InGaSbBi (P3m1)

This crystal was derived from Al2SbBi (R3m; itself made from AlSb by substitution) by replacing Al by In, then making a 3 + 3 superlattice of In and Ga (0001) planes ({111} on the underlying cubic axes).

The geometry is from PBEsol (420 eV cutoff) under symmetry constraints. Values from the machine-learned potential PET-MAD-S 1.6 follow a separate relaxation.

Computing times, on virtual CPUs of a shared Intel Xeon (Granite Rapids) server
Method | k-points | One run
PBEsol | 6×6×1 | 2.1 min on 1 CPU
HSE06 | 4×4×1 | 3.6 min on 2 CPUs
PET-MAD-S 1.6 | n/a | under 1 s on 1 CPU
One run is the wall time to compute the 12-atom cell from scratch, at fixed geometry with those k-points, plus any analysis of its bands, orbitals and charges, which differs between methods.

The crystal is trigonal (P3m1). Its primitive cell in POSCAR format:
InGaSbBi
1.0
4.5443 0 0
-2.2722 3.9355 0
0 0 22.2683
Ga In Sb Bi
3 3 3 3
Direct
0.3333 0.6667 0.3397
0.6667 0.3333 0.6543
0 0 0.501
0 0 0.9985
0.6667 0.3333 0.1791
0.3333 0.6667 0.8279
0.6667 0.3333 0.3057
0 0 0.6206
0.3333 0.6667 0.9543
0 0 0.1284
0.3333 0.6667 0.4628
0.6667 0.3333 0.7777

At 0 K, PBEsol finds no imaginary vibration at the zone centre.

Property | PBEsol | PET-MAD-S 1.6
Formation energy (eV/atom) | 0.009 | −0.120
Volume per atom (Å³) | 33.19 | 33.59
Bulk modulus (GPa) | n/a | 41

It has no band gap in PBEsol.